Relaxed structures: Ti2Si

In Ti2Si, every Ti atom was replaced by Zr, Nb, Hf or Ta. Each began in the structure of Ti2Si, and the atoms and the lattice relaxed within its symmetry.

Zr2Si (R-3m), unstable to distortion according to a learned potential, relaxed in PBE (VASP):
{"group": "R-3m", "cell": {"a": 3.779, "c": 15.819}, "sites": [["Si", "3b", 0, 0, 0.5], ["Zr", "6c", 0, 0, 0.2594]]}

Nb2Si (Fm-3m), relaxed in PBE (VASP):
{"group": "Fm-3m", "cell": {"a": 6.054}, "sites": [["Nb", "8c", 0.25, 0.25, 0.25], ["Si", "4b", 0, 0, 0.5]]}

Hf2Si (R-3m), unstable to distortion according to a learned potential, relaxed in PBE (VASP):
{"group": "R-3m", "cell": {"a": 3.749, "c": 15.503}, "sites": [["Hf", "6c", 0, 0, 0.2601], ["Si", "3b", 0, 0, 0.5]]}

Ta2Si (Fm-3m), relaxed in PBE (VASP):
{"group": "Fm-3m", "cell": {"a": 6.046}, "sites": [["Si", "4b", 0, 0, 0.5], ["Ta", "8c", 0.25, 0.25, 0.25]]}

Hf2Si (R-3m), held on the lattice of Ti2Si, relaxed in PBE (VASP):
{"group": "R-3m", "cell": {"a": 3.576, "c": 14.175}, "sites": [["Hf", "6c", 0, 0, 0.2626], ["Si", "3b", 0, 0, 0.5]]}
